Relaxed structures: NpBr3

Biaxial strain was applied to NpBr3 in the (0001) plane. Positive strain is tensile. The atoms and the rest of the lattice relaxed, so that the only stress is the imposed one.

NpBr3 (P63/m), spin-polarized, relaxed in PBEsol (our DFT code):
{"group": "P6_3/m", "cell": {"a": 7.787, "c": 4.352}, "sites": [["Br", "6h", 0.085, 0.3863, 0.75], ["Np", "2c", "1/3", "2/3", 0.25]]}

NpBr3 (P63/m), spin-polarized, relaxed in LDA+U (VASP):
{"group": "P6_3/m", "cell": {"a": 7.723, "c": 4.372}, "sites": [["Br", "6h", 0.0845, 0.3832, 0.75], ["Np", "2c", "1/3", "2/3", 0.25]]}

NpBr3 (P63/m), spin-polarized, relaxed in r2SCAN (VASP):
{"group": "P6_3/m", "cell": {"a": 7.943, "c": 4.452}, "sites": [["Br", "6h", 0.0865, 0.3882, 0.75], ["Np", "2c", "1/3", "2/3", 0.25]]}

NpBr3 (P63/m), spin-polarized, relaxed in r2SCAN-L (VASP):
{"group": "P6_3/m", "cell": {"a": 7.909, "c": 4.459}, "sites": [["Br", "6h", 0.0861, 0.387, 0.75], ["Np", "2c", "1/3", "2/3", 0.25]]}

NpBr3 (P63/m), spin-polarized, relaxed in HSE06 (our DFT code):
{"group": "P6_3/m", "cell": {"a": 7.941, "c": 4.466}, "sites": [["Br", "6h", 0.0867, 0.3897, 0.75], ["Np", "2c", "1/3", "2/3", 0.25]]}

NpBr3 (P63/m), spin-polarized, relaxed in HSE03 (VASP):
{"group": "P6_3/m", "cell": {"a": 7.936, "c": 4.46}, "sites": [["Br", "6h", 0.0867, 0.3896, 0.75], ["Np", "2c", "1/3", "2/3", 0.25]]}

NpBr3 (P63/m), +0.8% biaxial strain in the (0001) plane, spin-polarized, relaxed in PBEsol (our DFT code):
{"group": "P6_3/m", "cell": {"a": 7.85, "c": 4.313}, "sites": [["Br", "6h", 0.0853, 0.3873, 0.75], ["Np", "2c", "1/3", "2/3", 0.25]]}

NpBr3 (P63/m), +0.8% biaxial strain in the (0001) plane, spin-polarized, relaxed in r2SCAN (VASP):
{"group": "P6_3/m", "cell": {"a": 8.006, "c": 4.415}, "sites": [["Br", "6h", 0.0873, 0.3893, 0.75], ["Np", "2c", "1/3", "2/3", 0.25]]}

NpBr3 (P63/m), +0.8% biaxial strain in the (0001) plane, spin-polarized, relaxed in HSE06 (our DFT code):
{"group": "P6_3/m", "cell": {"a": 8.005, "c": 4.43}, "sites": [["Br", "6h", 0.0875, 0.3909, 0.75], ["Np", "2c", "1/3", "2/3", 0.25]]}

NpBr3 (P63/m), +0.8% biaxial strain in the (0001) plane, spin-polarized, relaxed in HSE03 (VASP):
{"group": "P6_3/m", "cell": {"a": 8.0, "c": 4.424}, "sites": [["Br", "6h", 0.0875, 0.3908, 0.75], ["Np", "2c", "1/3", "2/3", 0.25]]}

NpBr3 (P63/m), +1.6% biaxial strain in the (0001) plane, spin-polarized, relaxed in PBEsol (our DFT code):
{"group": "P6_3/m", "cell": {"a": 7.912, "c": 4.276}, "sites": [["Br", "6h", 0.0858, 0.3882, 0.75], ["Np", "2c", "1/3", "2/3", 0.25]]}

NpBr3 (P63/m), +1.6% biaxial strain in the (0001) plane, spin-polarized, relaxed in r2SCAN (VASP):
{"group": "P6_3/m", "cell": {"a": 8.07, "c": 4.38}, "sites": [["Br", "6h", 0.0882, 0.3905, 0.75], ["Np", "2c", "1/3", "2/3", 0.25]]}

NpBr3 (P63/m), +1.6% biaxial strain in the (0001) plane, spin-polarized, relaxed in r2SCAN-L (VASP):
{"group": "P6_3/m", "cell": {"a": 8.036, "c": 4.385}, "sites": [["Br", "6h", 0.0875, 0.3894, 0.75], ["Np", "2c", "1/3", "2/3", 0.25]]}

NpBr3 (P63/m), +1.6% biaxial strain in the (0001) plane, spin-polarized, relaxed in HSE06 (our DFT code):
{"group": "P6_3/m", "cell": {"a": 8.068, "c": 4.395}, "sites": [["Br", "6h", 0.0885, 0.3921, 0.75], ["Np", "2c", "1/3", "2/3", 0.25]]}

NpBr3 (P63/m), +1.6% biaxial strain in the (0001) plane, spin-polarized, relaxed in HSE03 (VASP):
{"group": "P6_3/m", "cell": {"a": 8.063, "c": 4.388}, "sites": [["Br", "6h", 0.0886, 0.3919, 0.75], ["Np", "2c", "1/3", "2/3", 0.25]]}

NpBr3 (P63/m), +2.4% biaxial strain in the (0001) plane, spin-polarized, relaxed in PBEsol (our DFT code):
{"group": "P6_3/m", "cell": {"a": 7.974, "c": 4.239}, "sites": [["Br", "6h", 0.0864, 0.3892, 0.75], ["Np", "2c", "1/3", "2/3", 0.25]]}

NpBr3 (P63/m), +2.4% biaxial strain in the (0001) plane, spin-polarized, relaxed in LDA+U (VASP):
{"group": "P6_3/m", "cell": {"a": 7.909, "c": 4.265}, "sites": [["Br", "6h", 0.0851, 0.3861, 0.75], ["Np", "2c", "1/3", "2/3", 0.25]]}

NpBr3 (P63/m), +2.4% biaxial strain in the (0001) plane, spin-polarized, relaxed in r2SCAN (VASP):
{"group": "P6_3/m", "cell": {"a": 8.133, "c": 4.346}, "sites": [["Br", "6h", 0.0893, 0.3917, 0.75], ["Np", "2c", "1/3", "2/3", 0.25]]}

NpBr3 (P63/m), +2.4% biaxial strain in the (0001) plane, spin-polarized, relaxed in r2SCAN-L (VASP):
{"group": "P6_3/m", "cell": {"a": 8.1, "c": 4.35}, "sites": [["Br", "6h", 0.0885, 0.3905, 0.75], ["Np", "2c", "1/3", "2/3", 0.25]]}

NpBr3 (P63/m), +2.4% biaxial strain in the (0001) plane, spin-polarized, relaxed in HSE06 (our DFT code):
{"group": "P6_3/m", "cell": {"a": 8.132, "c": 4.362}, "sites": [["Br", "6h", 0.0897, 0.3933, 0.75], ["Np", "2c", "1/3", "2/3", 0.25]]}

NpBr3 (P63/m), +2.4% biaxial strain in the (0001) plane, spin-polarized, relaxed in HSE03 (VASP):
{"group": "P6_3/m", "cell": {"a": 8.127, "c": 4.355}, "sites": [["Br", "6h", 0.0897, 0.3931, 0.75], ["Np", "2c", "1/3", "2/3", 0.25]]}

NpBr3 (P63/m), +2.4% biaxial strain in the (0001) plane, other dimensions held, spin-polarized, relaxed in PBEsol (our DFT code):
{"group": "P6_3/m", "cell": {"a": 7.974, "c": 4.352}, "sites": [["Br", "6h", 0.0871, 0.3924, 0.75], ["Np", "2c", "1/3", "2/3", 0.25]]}

NpBr3 (P63/m), +2.4% biaxial strain in the (0001) plane, other dimensions held, spin-polarized, relaxed in r2SCAN (VASP):
{"group": "P6_3/m", "cell": {"a": 8.133, "c": 4.452}, "sites": [["Br", "6h", 0.0892, 0.3943, 0.75], ["Np", "2c", "1/3", "2/3", 0.25]]}

NpBr3 (P63/m), +2.4% biaxial strain in the (0001) plane, other dimensions held, spin-polarized, relaxed in r2SCAN-L (VASP):
{"group": "P6_3/m", "cell": {"a": 8.1, "c": 4.458}, "sites": [["Br", "6h", 0.0884, 0.393, 0.75], ["Np", "2c", "1/3", "2/3", 0.25]]}

NpBr3 (P63/m), +2.4% biaxial strain in the (0001) plane, other dimensions held, spin-polarized, relaxed in HSE06 (our DFT code):
{"group": "P6_3/m", "cell": {"a": 8.132, "c": 4.466}, "sites": [["Br", "6h", 0.0896, 0.3959, 0.75], ["Np", "2c", "1/3", "2/3", 0.25]]}

NpBr3 (P63/m), +2.4% biaxial strain in the (0001) plane, other dimensions held, spin-polarized, relaxed in HSE03 (VASP):
{"group": "P6_3/m", "cell": {"a": 8.127, "c": 4.46}, "sites": [["Br", "6h", 0.0896, 0.3958, 0.75], ["Np", "2c", "1/3", "2/3", 0.25]]}
